Crystal record: TiTa2CN2 (P3m1)

TiTa2CN2 was modelled from TiW2CN2 (P3m1; itself made from WN by substitution) by replacing W by Ta.

How was it computed?
Our DFT code relaxed the cell in r2SCAN, with our DFT code's soft PAW datasets, plane waves to 500 eV, Gaussian smearing of 0.1 eV. A copy was also relaxed with the hybrid HSE06 (our DFT code) and PBEsol (our DFT code).

Computing times, on virtual CPUs of a shared Intel Xeon server
Method | k-points | One run
r2SCAN (our DFT code) | 14×14×4 | 1.8 min on 2 CPUs
r2SCAN (VASP) | 14×14×4 | not given
PBEsol (our DFT code) | 14×14×4 | 1.9 min on 1 CPU
mBEEF (VASP) | 14×14×4 | not given
LAK (VASP) | 14×14×4 | not given
HSE06 (our DFT code) | 11×11×3 | 2.2 min on 4 CPUs
RPA@PBEsol (VASP) | n/a | not given
PBEsol+DMFT (w2dynamics) | 20×20×6 | not given
One run is the wall time to compute the 6-atom cell from scratch, at fixed geometry with those k-points, plus any analysis of its bands, orbitals and charges, which differs between methods. The RPA's time for a cell covers about twenty starts of its program, on the primitive cell and several k-meshes, which count as one run. DMFT's k-points and times are for primitive cells, which can have fewer atoms, and one run covers its bands and all the iterations of its loop.

r2SCAN tends to overstate a metal's moments. The formation energy's elemental references include diamond-cubic C. HSE06 tends to make a metal's bands too wide and its moments too large, so a GGA is often nearer to measurement. The density of states is a broadened average over interpolated bands, and can be 20% or more from the value at the Fermi level itself. The spins were started parallel, and another order may lie lower.

What does the calculation predict?
Formation energy (eV/atom): r2SCAN gives −1.052, HSE06 gives −0.994, PBEsol gives −1.025
Spin moment per atom (μB): r2SCAN gives 0.11, HSE06 gives 0.05, PBEsol gives 0.09
Volume per atom (Å³): r2SCAN gives 10.73, HSE06 gives 10.63, PBEsol gives 10.56
Density of states at E_F (states/eV per atom): r2SCAN gives 0.44, HSE06 gives 0.29, PBEsol gives 0.55

It has no band gap in r2SCAN, and the states at the Fermi level are mainly Ta d and Ti d. It has none in HSE06 either. Dynamical mean-field theory (PBEsol+DMFT in w2dynamics; U = 4.6 eV and J = 0.57 eV on Ti d; a static U of 6 eV on N p) describes the paramagnet at 600 K. Such results depend on U and J, and some true Mott insulators stay metals. The paramagnet is a Fermi liquid. It has a mass enhancement of 1.1 and no large unscreened d moment.

What is known of its stability?
At 0 K, the machine-learned potential PET-OMat-S finds no imaginary vibration in a supercell of 24 atoms. The RPA's numerical error is about 5 meV per atom in a crystal with a clear gap and 15 in one without (40 in a magnetic metal), or at times three times that, so it doesn't resolve smaller differences. In RPA@PBEsol (VASP), at the r2SCAN geometry and so with some strain energy, this crystal's formation energy from the elements is −0.934 eV/atom.

Where are the atoms?
The crystal is trigonal (P3m1). Its primitive cell in POSCAR format:
TiTa2CN2
1.0
2.9652 0 0
-1.4826 2.568 0
0 0 8.4574
C N Ti Ta
1 2 1 2
Direct
0 0 0.6696
0 0 0.0017
0 0 0.3297
0.3333 0.6667 0.8307
0.3333 0.6667 0.1627
0.3333 0.6667 0.5056